Relaxed structures: ZrTiW2N2

Films of ZrTiW2N2 with (010) faces were cut to different thicknesses. Each has the bulk's composition, and bare surfaces. Indices refer to the conventional cell of the ordered crystal (Amm2). The in-plane lattice was held at the bulk's, and all atoms relaxed.

The (010) surface of ZrTiW2N2 (Amm2), 3.5 Å film, relaxed in PBE (VASP):
6
Lattice="7.4473 0 0 0 3.0502 0 0 0 15.9871" pbc="T T F"
W 3.688 1.525 6.697
Ti 1.495 0 7.994
N 3.634 0 7.994
Zr 5.993 0 7.994
N 0.121 1.525 7.994
W 3.688 1.525 9.29

The (010) surface of ZrTiW2N2 (Amm2), 7.0 Å film, relaxed in PBE (VASP) (doubtful: the cell's symmetry or starting geometry may have kept it from a lower structure):
12
Lattice="7.4473 0 0 0 3.0502 0 0 0 19.506" pbc="T T F"
W 3.627 1.525 6.727
N 0.122 1.525 7.796
Zr 5.96 0 7.916
N 3.631 0 8.028
Ti 1.509 0 8.061
W 3.77 1.525 9.529
W 0.046 1.525 9.977
Ti 5.232 0 11.445
N 7.355 0 11.478
Zr 2.236 0 11.59
N 3.846 1.525 11.71
W 7.351 1.525 12.779

The (010) surface of ZrTiW2N2 (Amm2), 10.6 Å film, relaxed in PBE (VASP) (doubtful: the cells may differ in a second way, such as a distortion that only some of them made, so their differences needn't come from the stated change):
18
Lattice="7.4473 0 0 0 3.0502 0 0 0 23.0248" pbc="T T F"
W 3.548 1.525 6.757
Zr 6.092 0 7.628
N 0.233 1.525 7.891
N 3.832 0 7.999
Ti 1.569 0 8.328
W 4.04 1.525 9.47
W 7.074 1.525 9.995
Zr 2.001 0 11.512
Ti 5.126 0 11.512
N 7.18 0 11.512
N 3.667 1.525 11.512
W 7.074 1.525 13.03
W 4.04 1.525 13.555
Ti 1.569 0 14.697
N 3.832 0 15.026
N 0.233 1.525 15.134
Zr 6.092 0 15.396
W 3.548 1.525 16.268

The (010) surface of ZrTiW2N2 (Amm2), 14.1 Å film, relaxed in PBE (VASP) (doubtful: the cells may differ in a second way, such as a distortion that only some of them made, so their differences needn't come from the stated change):
24
Lattice="7.4473 0 0 0 3.0502 0 0 0 26.5437" pbc="T T F"
W 3.619 1.525 6.812
Zr 6.136 0 7.601
N 0.282 1.525 7.896
N 3.909 0 8.077
Ti 1.643 0 8.315
W 4.168 1.525 9.551
W 7.029 1.525 9.973
Zr 2.017 0 11.409
N 7.19 0 11.43
N 3.693 1.525 11.563
Ti 5.154 0 11.757
W 7.291 1.525 12.931
W 3.568 1.525 13.612
Ti 1.431 0 14.787
N 7.416 1.525 14.981
N 3.467 0 15.114
Zr 5.741 0 15.135
W 3.305 1.525 16.571
W 0.444 1.525 16.993
Ti 5.366 0 18.229
N 0.185 0 18.466
N 4.006 1.525 18.648
Zr 2.412 0 18.943
W 7.343 1.525 19.732
